Computed properties of Pb2Zn2SeTe3 (P3m1)

Pb2Zn2SeTe3 was built from Sn2Hg2SeTe3 (P3m1; itself made from Ga2SeS by substitution) by replacing Hg by Zn, then replacing Sn by Pb.

We optimised the atoms and lattice with plane-wave r2SCAN+rVV10 in VASP, keeping the symmetry. We then ran the hybrid HSE06 (VASP) on the result. For comparison we relaxed it with rev-vdW-DF2 (VASP).

Computing times, on virtual CPUs of a shared Intel Xeon server
Method | k-points | One run
r2SCAN+rVV10 (VASP) | 7×7×1 | 5.2 min on 2 CPUs
rev-vdW-DF2 (VASP) | 7×7×1 | 2.7 min on 1 CPU
r2SCAN-L (VASP) | 7×7×1 | 45 min on 1 CPU
r2SCANh (VASP) | 4×4×1 | 2.6 min on 6 CPUs
HSE06 (VASP) | 4×4×1 | 2.9 min on 6 CPUs
One run is the wall time to compute the 8-atom cell from scratch, at fixed geometry with those k-points, plus any analysis of its bands, orbitals and charges, which differs between methods.

A machine-learned potential finds that this structure, once disturbed, distorts and gains at least 98 meV per atom. Spin-orbit coupling is left out of the properties listed below, though the crystal holds Pb and Te.

Trigonal, P3m1 (No. 156), with a = 4.202 Å, c = 18.630 Å
Se 1b (1/3, 2/3, 0.3615)
Pb 1b (1/3, 2/3, 0.6343), 1b (1/3, 2/3, 0.8491)
Te 1a (0, 0, 0.9412), 1b (1/3, 2/3, 0.1276), 1a (0, 0, 0.5417)
Zn 1a (0, 0, 0.3821), 1a (0, 0, 0.1624)

Property | Method and value
Band gap (eV) | r2SCAN+rVV10 gives 0.65, HSE06 gives 1.06, rev-vdW-DF2 gives 0.43
Formation energy (eV/atom) | r2SCAN+rVV10 gives −0.299, rev-vdW-DF2 gives −0.203
Volume per atom (Å³) | r2SCAN+rVV10 gives 35.61, rev-vdW-DF2 gives 35.99
Harmonic-mean electron mass (m_e) | r2SCAN+rVV10 gives 0.409, rev-vdW-DF2 gives 0.095
Harmonic-mean hole mass (m_e) | r2SCAN+rVV10 gives 0.40, rev-vdW-DF2 gives 0.48

In r2SCAN+rVV10 the valence edge is mainly Te p. mBJ in the program VASP has no result, as it failed a test of convergence.